Relaxed structures: NiVO4

Films of NiVO4 with (001) faces were cut to different thicknesses. Each has the bulk's composition, and bare surfaces. Indices refer to the conventional cell of the ordered crystal (C2/m). The in-plane lattice was held at the bulk's, and all atoms relaxed.

The (001) surface of NiVO4 (C2/m), 6.0 Å film, spin-polarized, relaxed in r2SCAN:
12
Lattice="6.0432 0.0064 0 -1.1216 3.5005 0 0 0 17.3241" pbc="T T F"
O 1.63 0.522 6.433
O 3.214 2.96 6.421
O -0.338 1.822 6.664
Ni 1.433 2.389 6.73
V 4.711 3.439 7.037
O 1.601 2.443 8.665
O 4.618 3.41 8.659
V 1.508 2.413 10.287
Ni 4.786 3.463 10.594
O 1.635 0.524 10.66
O -0.333 1.823 10.891
O 3.005 2.893 10.903

The (001) surface of NiVO4 (C2/m), 6.0 Å film, spin-polarized, relaxed in PBEsol:
12
Lattice="6.0664 0.0002 0 -1.1296 3.5252 0 0 0 17.3241" pbc="T T F"
O 1.633 0.523 6.448
O 3.212 2.973 6.457
O -0.345 1.833 6.671
Ni 1.431 2.402 6.75
V 4.725 3.458 7.042
O 1.583 2.451 8.653
O 4.653 3.435 8.671
V 1.511 2.428 10.282
Ni 4.806 3.483 10.574
O 1.644 0.527 10.653
O -0.334 1.837 10.876
O 3.024 2.913 10.867

The (001) surface of NiVO4 (C2/m), 12.0 Å film, spin-polarized, relaxed in r2SCAN:
24
Lattice="6.0432 0.0064 0 -1.1216 3.5005 0 0 0 23.3261" pbc="T T F"
O 1.633 0.523 6.337
O 3.22 2.962 6.335
O -0.338 1.822 6.566
Ni 1.435 2.39 6.631
V 4.719 3.442 6.943
O 1.585 2.438 8.569
O 4.64 3.417 8.569
V 1.508 2.413 10.189
O 1.651 0.529 10.472
Ni 4.794 3.466 10.518
O 3.038 2.903 10.738
O -0.388 1.805 10.758
O 1.369 2.368 12.588
O 4.795 3.466 12.568
Ni -0.388 1.806 12.808
O 3.877 1.242 12.854
V 2.898 2.859 13.137
O -0.234 1.855 14.758
O 2.822 2.834 14.757
V -0.313 1.83 16.383
Ni 2.971 2.882 16.695
O 4.744 3.45 16.761
O 3.895 1.248 16.989
O 1.186 2.31 16.991

The (001) surface of NiVO4 (C2/m), 18.0 Å film, spin-polarized, relaxed in r2SCAN:
36
Lattice="6.0432 0.0064 0 -1.1216 3.5005 0 0 0 29.3282" pbc="T T F"
O 1.629 0.522 6.255
O 3.228 2.964 6.253
O -0.34 1.821 6.493
Ni 1.435 2.39 6.54
V 4.721 3.443 6.869
O 1.598 2.442 8.473
O 4.638 3.416 8.5
V 1.503 2.412 10.09
O 1.646 0.528 10.375
Ni 4.79 3.465 10.428
O -0.382 1.808 10.63
O 3.034 2.902 10.653
O 4.804 3.469 12.43
O 1.363 2.367 12.505
O 3.867 1.239 12.745
Ni -0.396 1.803 12.707
V 2.893 2.857 13.026
O 2.849 2.843 14.649
O -0.255 1.848 14.679
V -0.299 1.834 16.302
Ni 2.99 2.888 16.621
O 4.77 3.458 16.583
O 1.231 2.324 16.824
O 3.833 1.228 16.898
O -0.44 1.789 18.675
O 2.976 2.883 18.698
Ni 3.847 1.233 18.9
O 2.069 0.663 18.953
V 1.091 2.279 19.238
O 3.999 1.281 20.829
O 0.996 2.249 20.855
V 3.916 1.255 22.459
Ni 1.159 2.301 22.788
O 2.934 2.87 22.835
O 2.087 0.669 23.073
O 5.41 1.733 23.076

The (001) surface of NiVO4 (C2/m), 18.0 Å film, spin-polarized, relaxed in PBEsol (doubtful):
36
Lattice="6.0664 0.0002 0 -1.1296 3.5252 0 0 0 29.3282" pbc="T T F"
O 1.606 0.514 6.437
O 3.213 2.973 6.463
O -0.367 1.826 6.687
Ni 1.411 2.396 6.738
V 4.719 3.456 7.049
O 1.579 2.45 8.63
O 4.652 3.434 8.694
V 1.484 2.419 10.255
O 1.628 0.522 10.499
Ni 4.784 3.477 10.547
O -0.424 1.808 10.813
O 3.037 2.917 10.793
O 4.834 3.493 12.474
O 1.36 2.379 12.562
O 3.883 1.244 12.813
Ni -0.396 1.817 12.778
V 2.911 2.876 13.047
O -0.258 1.861 14.639
O 2.857 2.859 14.689
V -0.312 1.844 16.281
O 4.782 3.476 16.515
Ni 2.995 2.903 16.55
O 1.239 2.341 16.766
O 3.831 1.228 16.854
O -0.438 1.803 18.535
O 3.024 2.912 18.515
O 2.101 0.673 18.829
Ni 3.881 1.244 18.781
V 1.115 2.301 19.074
O 4.014 1.286 20.634
O 1.02 2.27 20.698
V 3.946 1.264 22.279
Ni 1.188 2.324 22.59
O 2.966 2.894 22.642
O 2.123 0.68 22.892
O 5.452 1.747 22.865
